Computed properties of Al6Se5S (Cm)

Al6Se5S was modelled from In6Se5S (Cm; itself made from InSe by substitution) by replacing In by Al.

Our DFT code relaxed the cell in PBE+D3(BJ), with our DFT code's soft PAW datasets, plane waves to 420 eV, Gaussian smearing of 0.02 eV. That geometry also served for the hybrid HSE06@PBE (GPAW). A copy was also relaxed with the machine-learned potential PET-OMat-S+D3(BJ).

Computing times, on virtual CPUs of a shared Intel Xeon (Granite Rapids) server
Method | k-points | One run
PBE+D3(BJ) (our DFT code) | 6×6×6 | 3.3 min on 2 CPUs
r2SCAN+D4 (our DFT code) | 6×6×6 | 8.9 min on 1 CPU
HSE06@PBE (GPAW) | 3×3×3 | not given
PET-OMat-S+D3(BJ) | n/a | under 1 s on 1 CPU
One run is the wall time to compute the 12-atom cell from scratch, at fixed geometry with those k-points, plus any analysis of its bands, orbitals and charges, which differs between methods.

The HSE06@PBE k-mesh misses a band edge, which was reached by a step of 0.39 eV along the PBE+D3(BJ) bands. The formation energy's elemental references include the S8 molecule.

The crystal is monoclinic (Cm). Its primitive cell in fractional coordinates:
a, b, c = 3.703, 8.374, 9.783 Å; α, β, γ = 80.52°, 100.91°, 102.77°
S 0.7578 0.4548 0.0607
Se 0.8302 0.8679 0.7926
Se 0.1016 0.4739 0.7293
Se 0.1628 0.8666 0.4589
Se 0.4309 0.473 0.3888
Se 0.4934 0.8618 0.1251
Al 0.1491 0.3287 0.9694
Al 0.0062 0.0116 0.0007
Al 0.4798 0.3293 0.6303
Al 0.3392 0.0133 0.6651
Al 0.8094 0.3274 0.2914
Al 0.6704 0.0109 0.33

Property | Method and value
Band gap (eV) | PBE+D3(BJ) gives 1.17, HSE06@PBE gives 1.86
Formation energy (eV/atom) | PBE+D3(BJ) gives −0.698, PET-OMat-S+D3(BJ) gives −0.690
Volume per atom (Å³) | PBE+D3(BJ) gives 24.01, PET-OMat-S+D3(BJ) gives 23.99
Bulk modulus (GPa) | PET-OMat-S+D3(BJ) gives 28

In PBE+D3(BJ) the gap is indirect; the valence edge is mainly Se p.

At 0 K, PET-OMat-S+D3(BJ) finds no imaginary vibration in a supercell of 24 atoms.